Rb4AlIn5 (I4mm)

Rb4AlIn5 was built from Rb2In3 (I4/mmm) by replacing 16.7% of the In by Al in an ordered pattern.

How was it computed?
The geometry is from HSE06 (VASP, 450 eV cutoff) under symmetry constraints. Single-point runs followed with G0W0@HSE06 (VASP). Values from r2SCAN (VASP) and the machine-learned potential MACE-MPA-0 follow a separate relaxation.

Computing times, on virtual CPUs of a shared Intel Xeon server
Method | k-points | One run
HSE06 (VASP) | 3×3×3 | 13 min on 16 CPUs
r2SCAN (VASP) | 5×5×5 | 4.7 min on 2 CPUs
TM (VASP) | 5×5×5 | 34 min on 2 CPUs
G0W0@HSE06 (VASP) | 2×2×2 | 31 min on 16 CPUs
MACE-MPA-0 | n/a | under 1 s on 1 CPU
One run is the wall time to compute the 10-atom cell from scratch, at fixed geometry with those k-points, plus any analysis of its bands, orbitals and charges, which differs between methods. Semilocal runs correct the energies, forces and stresses of HSE06 (VASP) for a coarse k-mesh, and a single run's time leaves them out.

A machine-learned potential finds that this structure, once disturbed, distorts and gains at least 8 meV per atom. The G0W0@HSE06 gap is rough, as its basis and k-mesh aren't fully converged. The HSE06 k-mesh is coarse, which can put its gap about 0.05 eV off.

Where are the atoms?
data_Rb4AlIn5
_symmetry_space_group_name_H-M 'I4mm'
_symmetry_Int_Tables_number 107
_cell_length_a 6.895
_cell_length_b 6.895
_cell_length_c 15.887
_cell_angle_alpha 90
_cell_angle_beta 90
_cell_angle_gamma 90
loop_
_atom_site_label
_atom_site_fract_x
_atom_site_fract_y
_atom_site_fract_z
Rb1 0 0.5 0.2522
Rb2 0 0 0.6136
Rb3 0 0 0.3903
Al1 0 0 0.8603
In1 0 0 0.145
In2 0 0.2951 0.9966

What does the calculation predict?
Band gap (eV): HSE06 gives 0.38, G0W0@HSE06 gives 0.53, r2SCAN gives 0.15
Formation energy (eV/atom): HSE06 gives −0.121, r2SCAN gives −0.202, MACE-MPA-0 gives −0.085
Volume per atom (Å³): HSE06 gives 37.77, r2SCAN gives 37.46, MACE-MPA-0 gives 38.56
Bulk modulus (GPa): MACE-MPA-0 gives 14

evGW0@r2SCAN in the program VASP has no result, as it needs a gap in the underlying bands, and they have none.

What is known of its stability?
At 0 K, MACE-MPA-0 finds no imaginary vibration in a supercell of 40 atoms.